Relaxed structures: InF3

The crystal structure of InF3 was changed from R-3c to P321, Pm-3m or R32. The composition was held, and the atoms and the lattice relaxed within each structure's symmetry.

InF3 (R-3c), started as R-3c, relaxed in PBEsol (GPAW):
{"group": "R-3c", "cell": {"a": 5.343, "c": 14.51}, "sites": [["F", "18e", 0, 0.3703, 0.25], ["In", "6b", 0, 0, 0]]}

InF3 (R-3c), started as R-3c, relaxed in vdW-DF-C09 (SIESTA):
{"group": "R-3c", "cell": {"a": 5.136, "c": 14.83}, "sites": [["F", "18e", 0, 0.3352, 0.75], ["In", "6b", 0, 0, 0]]}

InF3 (P321), unstable to distortion according to a learned potential, relaxed in PBEsol (GPAW):
{"group": "P321", "cell": {"a": 5.845, "c": 7.168}, "sites": [["F", "3f", 0, 0.487, 0.5], ["F", "6g", 0.16, 0.8268, 0.8332], ["In", "1a", 0, 0, 0], ["In", "2d", "1/3", "2/3", 0.6665]]}

InF3 (Pm-3m), unstable to distortion according to a learned potential, relaxed in PBEsol (GPAW):
{"group": "Pm-3m", "cell": {"a": 4.136}, "sites": [["F", "3d", 0, 0, 0.5], ["In", "1a", 0, 0, 0]]}

InF3 (Pm-3m), unstable to distortion according to a learned potential, relaxed in vdW-DF-C09 (SIESTA):
{"group": "Pm-3m", "cell": {"a": 4.178}, "sites": [["F", "3d", 0, 0, 0.5], ["In", "1a", 0, 0, 0]]}
